Relaxed structures from a DFT study of interstitial N in Si (Fd-3m)

They can include metastable forms, forms that only their symmetry keeps from distorting, and reference structures, such as a clean host or a free molecule. Many lattices were held, and may come from another functional.

A supercell with the defect (1 N and 64 Si atoms, charge +1), relaxed in r2SCAN:
65
Lattice="0 0 10.8796 0 -10.8796 0 10.8796 0 0" pbc="T T T"
Si 3.407 -7.478 0.669
Si 0.682 -4.752 0.669
Si 6.118 -4.767 0.669
Si 3.393 -2.042 0.669
Si 0.723 -10.155 0.755
Si 6.076 -10.244 0.755
Si 8.884 -7.436 0.755
Si 8.795 -2.083 0.755
Si 4.741 -8.831 2.05
Si 2.056 -6.103 2.024
Si 7.471 -6.101 2.049
Si 4.743 -3.416 2.024
Si 10.208 -3.418 2.05
Si 2.058 -0.689 2.049
Si 10.237 -8.802 2.106
Si 7.442 -0.717 2.106
Si 3.4 -10.199 3.39
Si 8.84 -10.2 3.391
Si 6.107 -7.466 3.391
Si 0.721 -7.438 3.43
Si 3.4 -4.76 3.409
Si 8.84 -4.76 3.39
Si 0.693 -2.053 3.391
Si 6.078 -2.081 3.43
Si 2.097 -8.814 4.748
Si 7.473 -8.833 4.722
Si 10.225 -6.063 4.749
Si 7.455 -3.457 4.748
Si 4.703 -0.705 4.748
Si 10.206 -0.686 4.722
Si 4.759 -6.119 4.771
Si 2.04 -3.4 4.771
Si 0.738 -10.214 6.029
Si 6.061 -10.185 6.029
Si 8.825 -7.421 6.03
Si 8.854 -2.099 6.029
Si 3.43 -7.477 6.154
Si 6.117 -4.79 6.154
Si 0.683 -4.73 6.154
Si 3.37 -2.043 6.154
Si 10.315 -8.724 7.279
Si 7.364 -0.795 7.279
Si 4.795 -8.86 7.5
Si 7.5 -6.155 7.5
Si 2.046 -6.113 7.492
Si 4.754 -3.406 7.492
Si 10.179 -3.365 7.5
Si 2.005 -0.659 7.5
Si 8.84 -10.2 8.198
Si 3.4 -10.199 8.841
Si 8.84 -4.76 8.841
Si 6.273 -7.633 8.876
Si 0.682 -7.478 8.85
Si 3.4 -4.759 8.859
Si 6.118 -2.041 8.85
Si 0.526 -1.886 8.876
N 8.839 -10.2 9.891
Si 2.043 -8.843 10.199
Si 4.822 -6.182 10.188
Si 10.196 -6.116 10.199
Si 7.483 -3.403 10.199
Si 1.977 -3.337 10.188
Si 4.756 -0.677 10.199
Si 7.64 -9 10.446
Si 10.039 -0.519 10.446

A supercell with the defect (1 N and 216 Si atoms, charge +1), relaxed in r2SCAN:
217
Lattice="0 0 16.3194 0 -16.3194 0 16.3194 0 0" pbc="T T T"
Si 6.12 -15.64 0.674
Si 3.399 -12.913 0.679
Si 8.857 -12.933 0.676
Si 0.687 -10.201 0.679
Si 6.126 -10.199 0.676
Si 11.573 -10.217 0.676
Si 3.401 -7.474 0.676
Si 8.839 -7.486 0.676
Si 14.28 -7.48 0.674
Si 6.114 -4.761 0.676
Si 11.553 -4.759 0.679
Si 0.667 -4.743 0.676
Si 3.383 -2.027 0.676
Si 8.841 -2.047 0.679
Si 11.516 -15.681 0.769
Si 0.724 -15.598 0.769
Si 14.321 -12.876 0.769
Si 14.238 -2.084 0.769
Si 4.761 -14.278 2.034
Si 2.046 -11.553 2.047
Si 7.491 -11.559 2.027
Si 10.199 -8.851 2.027
Si 4.765 -8.834 2.034
Si 15.641 -8.838 2.034
Si 2.04 -6.108 2.027
Si 7.474 -6.125 2.034
Si 12.918 -6.121 2.034
Si 4.748 -3.4 2.027
Si 10.194 -3.405 2.047
Si 7.478 -0.681 2.034
Si 10.177 -14.277 2.079
Si 15.668 -14.25 2.119
Si 12.917 -11.537 2.079
Si 15.642 -3.422 2.079
Si 2.062 -0.682 2.079
Si 12.89 -0.709 2.119
Si 3.417 -15.63 3.416
Si 8.823 -15.649 3.416
Si 14.28 -15.64 3.425
Si 0.708 -12.892 3.449
Si 6.127 -12.917 3.387
Si 11.557 -12.917 3.416
Si 3.409 -10.191 3.397
Si 8.84 -10.2 3.395
Si 14.29 -10.183 3.416
Si 0.683 -7.473 3.387
Si 6.12 -7.48 3.401
Si 11.557 -7.487 3.387
Si 3.4 -4.76 3.395
Si 8.831 -4.769 3.397
Si 14.27 -4.777 3.416
Si 11.532 -2.068 3.449
Si 0.683 -2.043 3.416
Si 6.113 -2.043 3.387
Si 2.063 -14.271 4.781
Si 7.471 -14.278 4.76
Si 12.916 -14.276 4.772
Si 4.772 -11.554 4.751
Si 10.194 -11.554 4.764
Si 15.647 -11.536 4.781
Si 2.045 -8.827 4.751
Si 7.481 -8.841 4.759
Si 12.918 -8.831 4.76
Si 4.758 -6.118 4.759
Si 10.194 -6.132 4.751
Si 15.641 -6.128 4.76
Si 2.045 -3.405 4.764
Si 7.467 -3.405 4.751
Si 12.911 -3.423 4.781
Si 4.768 -0.681 4.76
Si 10.176 -0.688 4.781
Si 15.642 -0.683 4.772
Si 0.691 -15.638 6.118
Si 6.12 -15.64 6.114
Si 11.549 -15.641 6.118
Si 3.425 -12.909 6.126
Si 8.831 -12.916 6.115
Si 14.281 -12.909 6.118
Si 0.691 -10.175 6.126
Si 6.124 -10.199 6.121
Si 11.556 -10.191 6.115
Si 3.401 -7.476 6.121
Si 8.839 -7.484 6.121
Si 14.28 -7.48 6.114
Si 0.684 -4.769 6.115
Si 6.116 -4.761 6.121
Si 11.549 -4.785 6.126
Si 8.815 -2.051 6.126
Si 14.278 -2.051 6.118
Si 3.409 -2.044 6.115
Si 4.785 -14.272 7.478
Si 10.187 -14.278 7.469
Si 15.648 -14.27 7.464
Si 7.481 -11.558 7.485
Si 2.059 -11.54 7.469
Si 12.919 -11.547 7.469
Si 4.763 -8.836 7.479
Si 10.198 -8.841 7.485
Si 15.646 -8.814 7.478
Si 2.041 -6.118 7.485
Si 7.476 -6.123 7.479
Si 12.912 -6.144 7.478
Si 4.758 -3.401 7.485
Si 10.18 -3.419 7.469
Si 15.64 -3.412 7.469
Si 2.052 -0.68 7.469
Si 7.455 -0.687 7.478
Si 12.911 -0.688 7.464
Si 3.428 -15.643 8.814
Si 8.812 -15.637 8.814
Si 14.28 -15.64 8.801
Si 0.696 -12.904 8.808
Si 11.546 -12.906 8.813
Si 3.409 -10.191 8.847
Si 8.842 -10.202 8.845
Si 14.277 -10.172 8.814
Si 6.12 -7.48 8.841
Si 3.398 -4.758 8.845
Si 8.831 -4.769 8.847
Si 14.283 -4.788 8.814
Si 0.694 -2.054 8.813
Si 11.544 -2.056 8.808
Si 6.133 -12.917 8.853
Si 0.683 -7.467 8.853
Si 11.557 -7.493 8.853
Si 6.107 -2.043 8.853
Si 2.084 -14.256 10.142
Si 12.915 -14.275 10.143
Si 15.662 -11.514 10.142
Si 12.896 -3.444 10.142
Si 10.155 -0.703 10.142
Si 15.643 -0.684 10.143
Si 7.49 -14.282 10.214
Si 4.769 -11.552 10.206
Si 10.203 -11.563 10.204
Si 12.922 -8.85 10.214
Si 2.047 -8.83 10.206
Si 7.48 -8.84 10.202
Si 4.759 -6.119 10.202
Si 10.192 -6.129 10.206
Si 15.636 -6.109 10.214
Si 2.036 -3.396 10.204
Si 7.47 -3.407 10.206
Si 4.749 -0.677 10.214
Si 0.74 -15.651 11.449
Si 11.5 -15.629 11.449
Si 14.269 -12.86 11.449
Si 14.291 -2.1 11.449
Si 6.12 -15.64 11.565
Si 3.407 -12.916 11.557
Si 8.864 -12.929 11.576
Si 0.684 -10.193 11.557
Si 6.132 -10.199 11.569
Si 11.569 -10.224 11.576
Si 3.401 -7.468 11.569
Si 8.839 -7.492 11.569
Si 14.28 -7.48 11.565
Si 6.108 -4.761 11.569
Si 11.556 -4.767 11.557
Si 0.671 -4.736 11.576
Si 3.376 -2.031 11.576
Si 8.833 -2.044 11.557
Si 15.754 -14.164 12.708
Si 12.804 -0.795 12.708
Si 4.761 -14.276 12.921
Si 10.235 -14.309 12.927
Si 2.04 -11.559 12.918
Si 7.495 -11.567 12.926
Si 12.949 -11.595 12.927
Si 10.207 -8.855 12.926
Si 4.763 -8.836 12.922
Si 15.642 -8.838 12.921
Si 2.032 -6.104 12.926
Si 7.476 -6.123 12.922
Si 12.916 -6.121 12.921
Si 4.744 -3.392 12.926
Si 10.199 -3.4 12.918
Si 15.61 -3.364 12.927
Si 2.004 -0.65 12.927
Si 7.478 -0.683 12.921
Si 14.28 -15.64 13.636
Si 3.395 -15.633 14.278
Si 8.845 -15.646 14.278
Si 11.733 -13.093 14.302
Si 0.679 -12.921 14.287
Si 6.125 -12.92 14.281
Si 8.894 -10.254 14.29
Si 3.402 -10.198 14.279
Si 14.286 -10.205 14.278
Si 0.68 -7.475 14.281
Si 6.12 -7.48 14.285
Si 11.56 -7.485 14.281
Si 8.838 -4.762 14.279
Si 14.273 -4.755 14.278
Si 3.346 -4.706 14.29
Si 6.115 -2.04 14.281
Si 11.561 -2.039 14.287
Si 0.507 -1.867 14.302
N 14.279 -15.639 15.329
Si 2.039 -14.283 15.645
Si 7.485 -14.282 15.637
Si 10.296 -11.656 15.633
Si 4.763 -11.557 15.638
Si 15.636 -11.56 15.645
Si 7.503 -8.863 15.634
Si 2.042 -8.836 15.638
Si 12.922 -8.845 15.637
Si 4.736 -6.096 15.634
Si 10.197 -6.123 15.638
Si 15.636 -6.114 15.637
Si 7.476 -3.402 15.638
Si 12.923 -3.399 15.645
Si 1.943 -3.303 15.633
Si 4.754 -0.677 15.637
Si 10.2 -0.676 15.645
Si 13.08 -14.44 15.89
Si 15.478 -0.519 15.89

A supercell with the defect (1 N and 64 Si atoms, charge +1), relaxed in HSE06 with r2SCAN's correction to the forces for the k-mesh:
65
Lattice="0 0 10.8634 0 -10.8634 0 10.8634 0 0" pbc="T T T"
Si 6.07 -10.231 0.75
Si 0.722 -10.14 0.75
Si 3.404 -7.467 0.664
Si 8.873 -7.428 0.75
Si 6.11 -4.762 0.664
Si 0.682 -4.745 0.664
Si 8.782 -2.08 0.75
Si 3.388 -2.04 0.664
Si 4.735 -8.817 2.043
Si 2.053 -6.093 2.019
Si 7.459 -6.093 2.043
Si 4.735 -3.411 2.019
Si 10.192 -3.41 2.043
Si 2.052 -0.687 2.043
Si 10.222 -8.787 2.103
Si 7.429 -0.717 2.103
Si 3.396 -10.185 3.378
Si 8.828 -10.185 3.381
Si 6.099 -7.457 3.382
Si 0.723 -7.427 3.423
Si 3.396 -4.754 3.4
Si 8.828 -4.754 3.378
Si 0.693 -2.051 3.382
Si 6.069 -2.081 3.423
Si 2.095 -8.8 4.739
Si 7.462 -8.82 4.713
Si 10.209 -6.05 4.739
Si 7.442 -3.453 4.739
Si 4.693 -0.703 4.739
Si 10.189 -0.684 4.713
Si 4.751 -6.109 4.762
Si 2.036 -3.394 4.762
Si 0.74 -10.2 6.015
Si 6.052 -10.171 6.015
Si 8.813 -7.409 6.015
Si 8.842 -2.098 6.015
Si 3.427 -7.467 6.142
Si 6.109 -4.785 6.142
Si 0.683 -4.723 6.142
Si 3.365 -2.041 6.142
Si 10.304 -8.705 7.261
Si 7.347 -0.799 7.261
Si 4.787 -8.846 7.487
Si 2.042 -6.103 7.479
Si 7.488 -6.145 7.487
Si 4.745 -3.4 7.479
Si 10.163 -3.358 7.487
Si 2 -0.657 7.487
Si 8.828 -10.185 8.172
Si 3.396 -10.185 8.823
Si 0.683 -7.466 8.834
Si 3.396 -4.754 8.842
Si 8.828 -4.754 8.823
Si 6.108 -2.041 8.834
Si 6.268 -7.626 8.86
Si 0.523 -1.881 8.86
N 8.827 -10.184 9.859
Si 2.04 -8.828 10.182
Si 4.816 -6.173 10.169
Si 10.181 -6.105 10.182
Si 7.47 -3.398 10.182
Si 1.972 -3.33 10.169
Si 4.747 -0.675 10.182
Si 7.631 -8.989 10.427
Si 10.02 -0.515 10.427

A supercell with the defect (1 N and 64 Si atoms, charge +1), relaxed in PBEsol with r2SCAN's correction to the forces for the k-mesh:
65
Lattice="0 0 10.8716 0 -10.8716 0 10.8716 0 0" pbc="T T T"
Si 3.407 -7.471 0.661
Si 6.112 -4.766 0.661
Si 0.684 -4.748 0.661
Si 3.389 -2.043 0.661
Si 6.067 -10.238 0.751
Si 0.729 -10.148 0.751
Si 8.879 -7.426 0.751
Si 8.789 -2.088 0.751
Si 4.735 -8.82 2.047
Si 2.056 -6.096 2.017
Si 7.461 -6.094 2.047
Si 4.737 -3.415 2.017
Si 10.203 -3.417 2.047
Si 2.058 -0.69 2.047
Si 10.231 -8.793 2.101
Si 7.434 -0.718 2.101
Si 3.398 -10.193 3.383
Si 8.834 -10.193 3.377
Si 6.102 -7.461 3.386
Si 0.725 -7.431 3.424
Si 3.398 -4.757 3.403
Si 8.834 -4.757 3.383
Si 0.694 -2.053 3.386
Si 6.072 -2.083 3.424
Si 2.098 -8.805 4.744
Si 7.469 -8.828 4.714
Si 10.219 -6.054 4.744
Si 7.446 -3.457 4.744
Si 4.695 -0.706 4.744
Si 10.195 -0.683 4.714
Si 4.755 -6.113 4.767
Si 2.038 -3.397 4.767
Si 0.741 -10.21 6.017
Si 6.056 -10.176 6.017
Si 8.817 -7.415 6.017
Si 8.851 -2.1 6.017
Si 3.43 -7.472 6.15
Si 6.113 -4.789 6.15
Si 0.684 -4.725 6.15
Si 3.366 -2.043 6.15
Si 10.315 -8.708 7.265
Si 7.35 -0.802 7.265
Si 4.794 -8.853 7.494
Si 7.494 -6.153 7.494
Si 2.044 -6.107 7.487
Si 4.749 -3.403 7.487
Si 10.17 -3.358 7.494
Si 1.999 -0.658 7.494
Si 8.834 -10.193 8.174
Si 3.398 -10.193 8.827
Si 0.684 -7.472 8.843
Si 8.834 -4.757 8.827
Si 6.113 -2.043 8.843
Si 6.282 -7.641 8.869
Si 3.398 -4.757 8.853
Si 0.515 -1.874 8.869
N 8.833 -10.192 9.883
Si 2.044 -8.836 10.188
Si 4.824 -6.183 10.171
Si 10.188 -6.108 10.188
Si 7.477 -3.403 10.188
Si 1.969 -3.328 10.171
Si 4.749 -0.675 10.188
Si 7.635 -8.994 10.438
Si 10.03 -0.517 10.438
